Relaxed structures: WSi2

In WSi2, one Si atom in 18 was replaced by Ga, Ge or Sn. All runs used one cell of 27 atoms, in which the atoms and the lattice relaxed.

Ga substituting for Si in WSi2 (I4/mmm), 1 in 18, relaxed in PBEsol (VASP):
{"group": "I4mm", "cell": {"a": 9.616, "c": 7.861}, "sites": [["Ga", "2a", 0, 0, 0.3358], ["Si", "2a", 0, 0, 0.004], ["Si", "8c", 0.1665, 0.1665, 0.833], ["Si", "8c", 0.1668, 0.1668, 0.5015], ["Si", "8d", 0, 0.3317, 0.3316], ["Si", "8d", 0, 0.3339, 0.0002], ["W", "2a", 0, 0, 0.6727], ["W", "8c", 0.1691, 0.1691, 0.1641], ["W", "8d", 0, 0.3339, 0.6665]]}

Ge substituting for Si in WSi2 (I4/mmm), 1 in 18, relaxed in PBEsol (VASP):
{"group": "I4mm", "cell": {"a": 9.632, "c": 7.837}, "sites": [["Ge", "2a", 0, 0, 0.3341], ["Si", "2a", 0, 0, 0.9995], ["Si", "8c", 0.1665, 0.1665, 0.8321], ["Si", "8c", 0.1684, 0.1684, 0.5025], ["Si", "8d", 0, 0.3332, 0.3316], ["Si", "8d", 0, 0.3336, 0.001], ["W", "2a", 0, 0, 0.6697], ["W", "8c", 0.1676, 0.1676, 0.1656], ["W", "8d", 0, 0.3334, 0.6664]]}

Sn substituting for Si in WSi2 (I4/mmm), 1 in 18, relaxed in PBEsol (VASP):
{"group": "I4mm", "cell": {"a": 9.687, "c": 7.892}, "sites": [["Si", "2a", 0, 0, 0.6649], ["Si", "8c", 0.1663, 0.1663, 0.4988], ["Si", "8c", 0.1712, 0.1712, 0.1716], ["Si", "8d", 0, 0.3334, 0.9973], ["Si", "8d", 0, 0.3343, 0.6669], ["Sn", "2a", 0, 0, 0.0048], ["W", "2a", 0, 0, 0.3438], ["W", "8c", 0.1701, 0.1701, 0.8292], ["W", "8d", 0, 0.3338, 0.3327]]}
